Relaxed structures: Sn2S3Se

One point defect at a time was put into Sn2S3Se: S vacancy (site 2 of 6); Se-on-S antisite (site 3 of 6); S vacancy (site 5 of 6). The perfect cell has 36 atoms. Its lattice was held, and the atoms relaxed.

Sn2S3Se (P3m1), relaxed in PBE+D3(BJ) (VASP):
{"group": "P3m1", "cell": {"a": 3.709, "c": 23.509}, "sites": [["S", "1a", 0, 0, 0.2496], ["S", "1a", 0, 0, 0.4949], ["S", "1a", 0, 0, 0.751], ["S", "1b", "1/3", "2/3", 0.1297], ["S", "1c", "2/3", "1/3", 0.3741], ["S", "1c", "2/3", "1/3", 0.8758], ["Se", "1a", 0, 0, 0.9978], ["Se", "1b", "1/3", "2/3", 0.6269], ["Sn", "1b", "1/3", "2/3", 0.3119], ["Sn", "1b", "1/3", "2/3", 0.8135], ["Sn", "1c", "2/3", "1/3", 0.0672], ["Sn", "1c", "2/3", "1/3", 0.5576]]}

A neutral S vacancy (site 2 of 6) in Sn2S3Se (P3m1), 36-atom cell, relaxed in PBE+D3(BJ) (VASP):
35
Lattice="0 6.4237 0 -5.5631 -3.2119 0 0 0 23.5094" pbc="T T T"
Se -2.182 3.401 0.278
Sn -2.153 0.987 1.348
Sn -0.077 4.583 1.348
Sn -3.981 -1.984 2.169
S -1.593 -0.762 3.073
S -3.846 1.76 3.073
S -1.681 3.112 5.829
S -3.565 -0.116 5.857
S -5.391 3.145 5.857
Sn -5.404 -1.163 7.348
Sn -3.55 2.057 7.303
Sn -1.702 5.258 7.303
S -5.417 0.997 8.775
S -1.718 0.981 8.775
S -3.539 4.184 8.789
S -3.647 -0.036 11.614
S -5.501 3.176 11.614
S -1.79 3.175 11.616
Sn -5.504 1.036 13.089
Sn -1.795 1.037 13.089
Sn -3.651 4.249 13.087
Se -5.509 -1.102 14.718
Se -3.656 2.111 14.716
Se -1.802 5.323 14.716
S -3.789 0.044 17.637
S -0.078 0.047 17.637
S -1.929 3.255 17.626
Sn -1.934 -1.026 19.1
Sn -3.787 2.188 19.1
Sn -0.085 2.19 19.108
S -3.782 -2.099 20.56
S -1.946 1.127 20.572
S -0.094 4.333 20.572
Se -3.972 -0.054 23.366
Se -0.084 0.255 23.366

A neutral Se-on-S antisite (site 3 of 6) in Sn2S3Se (P3m1), 36-atom cell, relaxed in PBE+D3(BJ) (VASP):
{"group": "P31m", "cell": {"a": 6.424, "c": 23.509}, "sites": [["S", "1a", 0, 0, 0.4954], ["S", "1a", 0, 0, 0.7505], ["S", "2b", "1/3", "2/3", 0.251], ["S", "2b", "1/3", "2/3", 0.4954], ["S", "2b", "1/3", "2/3", 0.7506], ["S", "3c", 0, 0.3343, 0.1289], ["S", "3c", 0, 0.6667, 0.8753], ["S", "3c", 0, 0.6676, 0.3758], ["Se", "1a", 0, 0, 0.2444], ["Se", "1a", 0, 0, 0.9971], ["Se", "2b", "1/3", "2/3", 0.9969], ["Se", "3c", 0, 0.3333, 0.6273], ["Sn", "3c", 0, 0.3333, 0.813], ["Sn", "3c", 0, 0.3369, 0.3135], ["Sn", "3c", 0, 0.6666, 0.0664], ["Sn", "3c", 0, 0.6666, 0.558]]}

A neutral S vacancy (site 5 of 6) in Sn2S3Se (P3m1), 36-atom cell, relaxed in PBE+D3(BJ) (VASP):
35
Lattice="0 6.4237 0 -5.5631 -3.2119 0 0 0 23.5094" pbc="T T T"
Sn -5.553 1.062 1.602
Sn -1.845 1.062 1.605
Sn -3.699 4.274 1.602
S -5.554 -1.077 3.073
S -3.702 2.134 3.076
S -1.847 5.344 3.073
S -3.732 0.006 5.921
S -0.049 0.025 5.907
S -1.874 3.225 5.921
Sn -1.885 -1.054 7.392
Sn -3.748 2.161 7.359
Sn -0.032 2.154 7.392
S -3.756 -2.145 8.841
S -0.023 4.321 8.841
S -1.892 1.089 8.867
S -4.19 -0.197 11.574
S -1.927 3.723 11.574
Sn -1.8 1.036 12.457
Sn -3.617 -1.94 13.311
Sn -0.131 4.098 13.311
Se -3.581 2.064 14.369
Se -1.797 -0.893 14.793
Se -0.127 1.998 14.793
S -3.653 -0.025 17.64
S -5.493 3.168 17.646
S -1.808 3.171 17.64
Sn -5.508 -1.104 19.103
Sn -3.65 2.104 19.128
Sn -1.8 5.317 19.103
S -5.517 1.032 20.579
S -1.791 1.031 20.58
S -3.655 4.257 20.579
Se -3.697 -0.008 23.48
Se -5.552 3.202 23.481
Se -1.844 3.201 23.48
